Relaxed structures: SnGe5N8

In SnGe5N8, one N atom in 16 (next to 4 Ge) was replaced by C or O. All runs used one cell of 28 atoms, in which the atoms and the lattice relaxed.

C substituting for N (next to 4 Ge) in SnGe5N8 (R-3m), 1 in 16, spin-polarized, relaxed in LDA (GPAW):
28
Lattice="2.9335 -5.0809 0 5.867 0 0 -2.9335 -1.6936 9.7469" pbc="T T T"
C 5.867 -3.387 1.144
N 2.933 -3.323 1.116
N 1.523 -0.879 1.116
N 4.344 -0.879 1.116
Ge 2.933 -5.081 1.804
Sn 2.933 -1.694 2.444
Ge 5.867 -3.387 3.125
N 5.867 -5.16 3.784
N 2.933 -5.081 3.766
N 1.535 -2.501 3.784
N 4.332 -2.501 3.784
Ge 2.933 -3.381 4.877
Ge 1.472 -0.85 4.877
Ge 4.395 -0.85 4.877
N 1.526 -4.269 5.986
N 4.341 -4.269 5.986
N 2.933 -1.694 5.99
N 0 -1.625 5.986
Ge 0 -3.387 6.644
Sn 2.933 -5.081 7.301
Ge 2.933 -1.694 7.926
N 1.517 -5.899 8.607
N 4.35 -5.899 8.607
N 0 -3.387 8.638
N 2.933 -3.445 8.607
Ge 2.933 -6.768 9.729
Ge 1.472 -4.237 9.729
Ge 4.395 -4.237 9.729

O substituting for N (next to 4 Ge) in SnGe5N8 (R-3m), 1 in 16, relaxed in LDA (GPAW):
28
Lattice="2.9335 -5.0809 0 5.8669 0 0 -2.9335 -1.6936 9.8181" pbc="T T T"
O 5.867 -3.387 1.005
N 2.933 -3.314 1.111
N 1.53 -0.884 1.111
N 4.336 -0.884 1.111
Ge 2.933 -5.081 1.816
Sn 2.933 -1.694 2.456
Ge 5.867 -3.387 3.246
N 5.867 -5.168 3.824
N 2.933 -5.081 3.806
N 1.542 -2.497 3.824
N 4.325 -2.497 3.824
Ge 1.464 -5.929 4.927
Ge 4.403 -5.929 4.927
Ge 2.933 -3.384 4.927
N 1.526 -4.268 6.04
N 4.341 -4.268 6.04
N 0 -1.626 6.04
N 2.933 -1.694 6.052
Ge 0 -3.387 6.696
Sn 2.933 -5.081 7.358
Ge 2.933 -1.694 7.997
N 1.526 -5.893 8.698
N 4.34 -5.893 8.698
N 2.933 -3.456 8.698
N 0 -3.387 8.67
Ge -1.443 -4.22 9.761
Ge 1.443 -4.22 9.761
Ge 0 -1.721 9.761
